Relaxed structures: Au2InSn

In Au2InSn, every In atom was replaced by Cu, Ag or Sb. Each began in the structure of Au2InSn, and the atoms and the lattice relaxed within its symmetry.

Au2AgSn (Pm), held on the lattice of Au2InSn, relaxed in PBEsol:
{"group": "Pm", "cell": {"a": 3.796, "b": 4.177, "c": 5.564, "beta": 108.27}, "sites": [["Ag", "1a", 0.7262, 0, 0.4694], ["Au", "1a", 0.9811, 0, 0.0145], ["Au", "1b", 0.1857, 0.5, 0.3727], ["Sn", "1b", 0.4324, 0.5, 0.8869]]}
